Computed properties of Zr8Co3Ni (P422)

This crystal was derived from Zr2Co (I4/mcm) by replacing 25% of the Co by Ni in an ordered pattern.

Method
Our DFT code relaxed the cell in r2SCAN, with our DFT code's soft PAW datasets, plane waves to 500 eV, Gaussian smearing of 0.1 eV. A copy was also relaxed with the hybrid HSE06 (our DFT code) and PBEsol (our DFT code).

Computing times, on virtual CPUs of a shared AMD EPYC server
Method | k-points | One run
r2SCAN (our DFT code) | 6×5×5 | 76 s on 1 CPU
PBEsol (our DFT code) | 6×5×5 | 60 s on 1 CPU
LAK (VASP) | 6×5×5 | not given
HSE06 (our DFT code) | 6×5×5 | 66 s on 8 CPUs
One run is the wall time to compute the 12-atom cell from scratch, at fixed geometry with those k-points, plus any analysis of its bands, orbitals and charges, which differs between methods.

The properties listed below are for a state with no moment on Co or Ni. HSE06 tends to make a metal's bands too wide and its moments too large, so a GGA is often nearer to measurement. The density of states is a broadened average over interpolated bands, and can be 20% or more from the value at the Fermi level itself.

Structure
The crystal is tetragonal (P422). Its primitive cell in extended XYZ format, in Å:
12
Lattice="0 0 -5.4656 0 6.3362 0 6.3362 0 0" pbc="T T T"
Ni 0 0 -4.099
Co 3.168 3.168 -1.366
Co 0 0 -1.366
Co 3.168 3.168 -4.099
Zr 1.097 4.236 -0.006
Zr 4.236 1.097 -2.727
Zr 2.1 5.239 -2.727
Zr 5.239 2.1 -0.006
Zr 2.1 1.097 -0.006
Zr 5.239 4.236 -2.727
Zr 1.097 2.1 -2.727
Zr 4.236 5.239 -0.006

Properties
Property | Method and value
Formation energy (eV/atom) | r2SCAN gives −0.208, HSE06 gives −0.096, PBEsol gives −0.303
Volume per atom (Å³) | r2SCAN gives 18.29, HSE06 gives 18.28, PBEsol gives 17.61
Bulk modulus (GPa) | PBEsol gives 128
Density of states within 0.4 eV of E_F (states/eV per atom) | r2SCAN gives 1.09, HSE06 gives 0.74, PBEsol gives 1.19

It has no band gap in r2SCAN, and the states at the Fermi level are mainly Zr d. It has none in HSE06 either.

Stability
At 0 K, r2SCAN finds no imaginary vibration at the zone centre, though HSE06 finds almost no stiffness against one strain. Its r2SCAN energy of mixing from Zr2Co and Zr2Ni in the I4/mcm structure is +5 meV/atom.